Tetragonal CoMn3 from first principles

CoMn3 was modelled from CoNi3 (P4/nmm) by replacing Ni by Mn.

How was it computed?
PBEsol: plane-wave DFT (our DFT code), gave the structure
PBEsol+SOC: plane-wave DFT (VASP), at the PBEsol geometry
PET-OMat-S: machine-learned potential, relaxed for itself

Computing times, on virtual CPUs of a shared AMD EPYC server
Method | k-points | One run
PBEsol (our DFT code) | 15×15×3 | 73 s on 1 CPU
PBEsol+SOC (VASP) | 15×15×3 | not given
HSE06 (our DFT code) | 12×12×3 | 72 s on 16 CPUs
PET-OMat-S | n/a | under 1 s on 1 CPU
PBEsol+DMFT (w2dynamics) | 14×14×2 | not given
One run is the wall time to compute the 8-atom cell from scratch, at fixed geometry with those k-points, plus any analysis of its bands, orbitals and charges, which differs between methods. DMFT's k-points and times are for primitive cells, which can have fewer atoms, and one run covers its bands and all the iterations of its loop.

The formation energy's elemental references include antiferromagnetic fcc Mn. The density of states is a broadened average over interpolated bands, and can be 20% or more from the value at the Fermi level itself. The spins were started parallel, and another order may lie lower. A review of the runs doubts the density of states from PBEsol+SOC (VASP), as the run may have ended in a false, metastable or unconverged electronic or spin state.

What does the calculation predict?
Property | Method and value
Formation energy (eV/atom) | PET-OMat-S gives 0.022
Volume per atom (Å³) | PET-OMat-S gives 10.67
Bulk modulus (GPa) | PET-OMat-S gives 127
Density of states at E_F (states/eV per atom) | PBEsol+SOC gives 1.46

r2SCAN in our DFT code has no result, as it relaxes the crystal to another structure. MS0 in the program VASP has no result, as it failed a test of convergence. Dynamical mean-field theory (PBEsol+DMFT in w2dynamics; U = 7.3 eV and J = 0.88 eV on Co d; U = 6 eV and J = 0.76 eV on Mn d) describes the paramagnet at 600 K. Such results depend on U and J. The paramagnet is a Fermi liquid. It has a mass enhancement of 1.7 and no large unscreened d moment.

What is known of its stability?
At 0 K, PBEsol finds no imaginary vibration at the zone centre.

Where are the atoms?
The crystal is tetragonal (P4/nmm). Its primitive cell in POSCAR format:
CoMn3
1.0
2.4367 0 0
0 2.4367 0
0 0 13.8477
Co Mn
2 6
Direct
0.5 0 0.0634
0 0.5 0.9366
0.5 0 0.3121
0 0.5 0.6879
0.5 0 0.564
0 0.5 0.436
0.5 0 0.8156
0 0.5 0.1844